Relaxed structures: BN

In BN, a fraction x of the B atoms was replaced by Al. Every composition used one cell of 12 atoms with 6 of these sites, and the atoms and the lattice relaxed.

AlB5N6 (P-62m), unstable to distortion according to a learned potential, relaxed in rev-vdW-DF2 (VASP):
{"group": "P-62m", "cell": {"a": 4.536, "c": 6.41}, "sites": [["Al", "1a", 0, 0, 0], ["B", "2c", "1/3", "2/3", 0], ["B", "3g", 0, 0.3338, 0.5], ["N", "3f", 0, 0.3818, 0], ["N", "3g", 0, 0.6674, 0.5]]}

Al2BN3 (Amm2), unstable to distortion according to a learned potential, relaxed in rev-vdW-DF2 (VASP):
{"group": "Amm2", "cell": {"a": 5.901, "b": 8.825, "c": 5.064}, "sites": [["Al", "4d", 0, 0.1645, 0.1401], ["Al", "4e", 0.5, 0.1649, 0.5236], ["B", "2a", 0, 0, 0.6466], ["B", "2b", 0.5, 0, 0.0225], ["N", "2a", 0, 0, 0.932], ["N", "2b", 0.5, 0, 0.3111], ["N", "4d", 0, 0.1455, 0.4993], ["N", "4e", 0.5, 0.1463, 0.8808]]}

Al5BN6 (P-62m), unstable to distortion according to a learned potential, relaxed in rev-vdW-DF2 (VASP):
{"group": "P-62m", "cell": {"a": 5.271, "c": 5.899}, "sites": [["Al", "2d", "1/3", "2/3", 0.5], ["Al", "3f", 0, 0.6708, 0], ["B", "1b", 0, 0, 0.5], ["N", "1a", 0, 0, 0], ["N", "2c", "1/3", "2/3", 0], ["N", "3g", 0, 0.2884, 0.5]]}
